Trigonal KAuC2N2 from first principles

This crystal was built from NaAgC2N2 (C2/c) by replacing Na by K, then replacing Ag by Au.

Method
The geometry is from HSE06 (VASP, 520 eV cutoff) under symmetry constraints. Values from r2SCAN (VASP) and the machine-learned potential PET-OMAD-S follow a separate relaxation.

Computing times, on virtual CPUs of a shared Intel Xeon server
Method | k-points | One run
HSE06 (VASP) | 4×4×4 | not given
r2SCAN (VASP) | 7×7×7 | not given
TASK (GPAW) | 7×7×7 | 15 min on 6 CPUs
MS2 (GPAW) | 7×7×7 | 25 min on 8 CPUs
DD-r2SCANH (VASP) | 4×4×4 | not given
HSE06+BSE (VASP) | 7×7×7 | not given
PET-OMAD-S | n/a | under 1 s on 1 CPU
One run is the wall time to compute the 6-atom cell from scratch, at fixed geometry with those k-points, plus any analysis of its bands, orbitals and charges, which differs between methods. One run of DD-r2SCANH (VASP) leaves out the run for its permittivity. Semilocal runs correct the energies, forces and stresses of HSE06 (VASP) for a coarse k-mesh, and a single run's time leaves them out. The time of a method with +BSE in its name includes its semilocal bands and screening, but not the run whose gap it borrows.

The formation energy's elemental references include diamond-cubic C. The HSE06 k-mesh is coarse, which can put its gap about 0.05 eV off.

Properties
Property | Method and value
Band gap (eV) | HSE06 gives 4.76, r2SCAN gives 3.57
Formation energy (eV/atom) | HSE06 gives −0.126, r2SCAN gives −0.184, PET-OMAD-S gives −0.031
Volume per atom (Å³) | HSE06 gives 24.83, r2SCAN gives 22.48, PET-OMAD-S gives 22.47
Bulk modulus (GPa) | PET-OMAD-S gives 14

In HSE06 the gap is indirect; the conduction edge is mainly Au p and N p. In VASP, PBEsol gives a volume per atom of 22.86 Å³ (while in GPAW it gives 22.41 Å³). The hybrid DD-r2SCANH in the program VASP disagrees on the band gap, giving 6.77 eV. mBJ in the program VASP has no result, as it failed a test of convergence. Excitons were added by the Bethe-Salpeter equation (HSE06+BSE, in VASP), on PBEsol bands moved rigidly to the gap of HSE06. In tests, such excitons' binding energies lay up to 35% above those of published calculations. The ions are held still. In a polar crystal their screening weakens the real binding, at times severalfold if it is well under 1 eV. The equation's k-mesh and limited bands can put its refractive index 5% off, or 10% near the absorption edge. HSE06's gap is often 1 to 3 eV too narrow in a wide-gap crystal, and about 1 eV in a thin film, which puts the excitons too low by as much, and an index up to 15% too high. In HSE06+BSE, the lowest direct exciton's binding energy is 1.69 eV, the lowest bright exciton's energy is 3.13 eV and the mean refractive index at 589 nm is 1.85. The binding energy counts from the smallest direct gap, and that exciton is bright.

Stability
At 0 K, PBEsol in the program VASP finds no imaginary vibration at the zone centre.

Structure
The crystal is trigonal (R-3m). Its primitive cell in POSCAR format:
KAuC2N2
1.0
-3.7505 0 2.1654
0 0 4.3308
-2.5004 9.1716 0
C N K Au
2 2 1 1
Direct
0.3564 0.5718 0.2155
0.6436 0.4282 0.7845
0.2718 0.6141 0.3423
0.7282 0.3859 0.6577
0.5 0 0.5
0.5 0.5 0